Relaxed structures: La2Cu2O5

In La2Cu2O5, one Cu atom in 8 was replaced by Fe, In or Au. All runs used one cell of 36 atoms, in which the atoms and the lattice relaxed.

Fe substituting for Cu in La2Cu2O5 (Pbam), 1 in 8, spin-polarized, relaxed in r2SCAN:
36
Lattice="-5.4778 0.0075 -3.9086 5.4778 -0.0075 -3.9086 0.0146 -10.525 0" pbc="T T T"
O 0.032 -10.504 -5.863
Cu -1.606 -9.408 -5.863
O 2.262 -8.143 -5.863
O -0.449 -7.426 -5.863
Fe 1.231 -6.541 -5.863
O -2.728 -5.267 -5.863
O 2.744 -5.288 -5.863
Cu -1.127 -4.141 -5.863
O 0.464 -3.094 -5.863
O -2.283 -2.232 -5.863
Cu 1.626 -1.111 -5.863
La -4.378 -9.164 -3.973
O -1.579 -9.442 -3.903
O 3.899 -9.45 -3.914
La -1.623 -6.685 -3.914
La 3.854 -6.693 -3.903
O -4.349 -6.308 -3.878
O 1.128 -6.316 -3.939
O -1.181 -4.173 -3.912
O 4.297 -4.18 -3.905
La -3.791 -3.779 -3.924
La 1.686 -3.787 -3.893
La -1.082 -1.433 -3.903
La 4.396 -1.441 -3.915
O -3.914 -1.09 -3.914
O 1.564 -1.098 -3.904
La 1.1 -9.172 -3.845
O 0.058 -10.519 -1.954
Cu -1.631 -9.375 -1.954
O 2.294 -8.295 -1.954
O -0.435 -7.484 -1.954
Cu 1.131 -6.379 -1.954
Cu -1.128 -4.142 -1.954
O 0.447 -3.059 -1.954
O -2.283 -2.222 -1.954
Cu 1.63 -1.135 -1.954

Fe substituting for Cu in La2Cu2O5 (Pbam), 1 in 8, spin-polarized, relaxed in PBEsol (doubtful):
36
Lattice="-5.3854 0.0105 -3.8833 5.3854 -0.0105 -3.8833 0.0202 -10.4186 0" pbc="T T T"
O 0.044 -10.397 -5.825
Cu -1.608 -9.326 -5.825
O 2.234 -8.067 -5.825
O -0.397 -7.405 -5.825
Fe 1.172 -6.442 -5.825
O 2.667 -5.258 -5.825
Cu -1.083 -4.119 -5.825
O 0.451 -2.997 -5.825
O -2.236 -2.242 -5.825
Cu 1.629 -1.087 -5.825
O 1.089 -6.257 -3.978
O -1.561 -9.337 -3.877
O 3.825 -9.347 -3.889
La -4.302 -9.055 -3.932
La -1.604 -6.62 -3.885
La 3.781 -6.631 -3.882
O -1.131 -4.137 -3.886
O 4.254 -4.147 -3.881
La -3.731 -3.735 -3.897
La 1.654 -3.746 -3.87
La -1.057 -1.426 -3.881
La 4.329 -1.437 -3.886
O -3.816 -1.073 -3.879
O 1.569 -1.083 -3.888
La 1.084 -9.065 -3.834
O -4.296 -6.247 -3.788
O 0.058 -10.407 -1.942
Cu -1.622 -9.303 -1.942
O 2.265 -8.13 -1.942
O -0.446 -7.436 -1.942
Cu 1.093 -6.321 -1.942
O 2.701 -5.231 -1.942
Cu -1.077 -4.126 -1.942
O 0.452 -2.969 -1.942
O -2.247 -2.258 -1.942
Cu 1.632 -1.101 -1.942

In substituting for Cu in La2Cu2O5 (Pbam), 1 in 8, relaxed in r2SCAN:
36
Lattice="-5.5605 -0.0689 -3.9234 5.5605 0.0689 -3.9234 -0.1333 -10.4666 0" pbc="T T T"
Cu -1.795 -9.43 -5.885
O 2.139 -8.125 -5.885
O -0.675 -7.495 -5.885
In 0.97 -6.26 -5.885
O -2.785 -5.248 -5.885
Cu -1.133 -4.177 -5.885
O 0.497 -3.142 -5.885
O -2.348 -2.246 -5.885
Cu 1.613 -1.086 -5.885
O -0.025 -0.035 -5.885
La -4.617 -9.153 -3.979
O -4.4 -6.316 -4.004
La -3.786 -3.741 -3.981
O -1.75 -9.414 -3.915
O 3.811 -9.345 -3.932
La 0.944 -9.085 -3.868
La -1.845 -6.726 -3.9
La 3.716 -6.657 -3.947
O -1.248 -4.162 -3.924
O 4.313 -4.093 -3.923
La 1.774 -3.672 -3.866
La -1.076 -1.457 -3.911
La 4.484 -1.388 -3.936
O -3.999 -1.141 -3.924
O 1.562 -1.072 -3.923
O 1.161 -6.247 -3.843
Cu -1.792 -9.352 -1.962
O 2.158 -8.319 -1.962
O -0.569 -7.482 -1.962
Cu 1.036 -6.289 -1.962
O -2.749 -5.238 -1.962
Cu -1.13 -4.148 -1.962
O 0.412 -3.006 -1.962
O -2.331 -2.168 -1.962
Cu 1.63 -1.086 -1.962
O 0.006 -0.001 -1.962

In substituting for Cu in La2Cu2O5 (Pbam), 1 in 8, relaxed in PBEsol:
36
Lattice="-5.5214 -0.0731 -3.8934 5.5214 0.0731 -3.8934 -0.1417 -10.356 0" pbc="T T T"
Cu -1.818 -9.351 -5.84
O 2.11 -8.019 -5.84
O -0.686 -7.453 -5.84
In 0.897 -6.134 -5.84
O -2.771 -5.196 -5.84
Cu -1.112 -4.14 -5.84
O 0.503 -3.091 -5.84
O -2.317 -2.246 -5.84
Cu 1.624 -1.061 -5.84
O -0.025 -0.037 -5.84
O -4.365 -6.256 -3.98
La -3.735 -3.694 -3.952
O -1.75 -9.322 -3.884
O 3.771 -9.249 -3.903
La -4.615 -9.044 -3.94
La -1.87 -6.677 -3.866
La 3.652 -6.604 -3.921
O -1.236 -4.129 -3.894
O 4.286 -4.056 -3.893
La -1.044 -1.448 -3.879
La 4.477 -1.374 -3.908
O -3.967 -1.126 -3.894
O 1.554 -1.053 -3.893
La 0.907 -8.97 -3.847
O 1.156 -6.183 -3.807
La 1.786 -3.621 -3.835
Cu -1.814 -9.27 -1.947
O 2.125 -8.207 -1.947
O -0.576 -7.424 -1.947
Cu 0.996 -6.206 -1.947
O -2.728 -5.185 -1.947
Cu -1.101 -4.122 -1.947
O 0.415 -2.956 -1.947
O -2.303 -2.169 -1.947
Cu 1.645 -1.054 -1.947
O 0.003 0 -1.947

Au substituting for Cu in La2Cu2O5 (Pbam), 1 in 8, relaxed in r2SCAN:
36
Lattice="-5.4759 -0.0222 -3.925 5.4759 0.0222 -3.925 -0.0429 -10.5543 0" pbc="T T T"
Cu -1.665 -9.472 -5.887
O 2.265 -8.422 -5.887
O -0.551 -7.581 -5.887
Au 0.966 -6.239 -5.887
O -2.747 -5.28 -5.887
Cu -1.118 -4.173 -5.887
O 0.422 -3.018 -5.887
O -2.313 -2.248 -5.887
Cu 1.607 -1.123 -5.887
O -0.01 -0.024 -5.887
O -4.32 -6.412 -3.986
O -1.606 -9.478 -3.922
O 3.87 -9.456 -3.928
La -4.423 -9.183 -3.935
La 1.053 -9.161 -3.915
La -1.734 -6.746 -3.904
La 3.742 -6.724 -3.946
O 1.156 -6.39 -3.864
O -1.173 -4.172 -3.931
O 4.303 -4.15 -3.919
La -3.782 -3.769 -3.95
La 1.694 -3.747 -3.9
La -1.07 -1.453 -3.933
La 4.406 -1.43 -3.917
O -3.892 -1.126 -3.921
O 1.584 -1.103 -3.929
Cu -1.632 -9.474 -1.962
O 2.245 -8.344 -1.962
O -0.519 -7.464 -1.962
Cu 1.074 -6.368 -1.962
O -2.724 -5.228 -1.962
Cu -1.1 -4.132 -1.962
O 0.448 -3.017 -1.962
O -2.298 -2.229 -1.962
Cu 1.62 -1.107 -1.962
O 0.017 0.001 -1.962

Au substituting for Cu in La2Cu2O5 (Pbam), 1 in 8, relaxed in PBEsol:
36
Lattice="-5.4251 -0.0255 -3.8969 5.4251 0.0255 -3.8969 -0.0494 -10.4487 0" pbc="T T T"
Cu -1.686 -9.396 -5.845
O 2.229 -8.292 -5.845
O -0.567 -7.534 -5.845
Au 0.922 -6.161 -5.845
O -2.733 -5.228 -5.845
Cu -1.087 -4.141 -5.845
O 0.43 -2.958 -5.845
O -2.277 -2.262 -5.845
Cu 1.618 -1.098 -5.845
O -0.008 -0.022 -5.845
O -4.288 -6.353 -3.957
O -1.61 -9.388 -3.894
O 3.815 -9.362 -3.9
La -4.407 -9.087 -3.908
La 1.018 -9.061 -3.886
La -1.741 -6.69 -3.878
La 3.684 -6.664 -3.916
O -1.155 -4.138 -3.898
O 4.27 -4.112 -3.896
La -3.729 -3.73 -3.92
La 1.696 -3.704 -3.874
La -1.04 -1.446 -3.902
La 4.385 -1.421 -3.892
O -3.842 -1.113 -3.895
O 1.583 -1.087 -3.899
O 1.137 -6.327 -3.836
Cu -1.65 -9.39 -1.948
O 2.203 -8.231 -1.948
O -0.526 -7.422 -1.948
Cu 1.025 -6.282 -1.948
O -2.706 -5.173 -1.948
Cu -1.063 -4.11 -1.948
O 0.45 -2.953 -1.948
O -2.264 -2.235 -1.948
Cu 1.635 -1.083 -1.948
O 0.017 0.001 -1.948
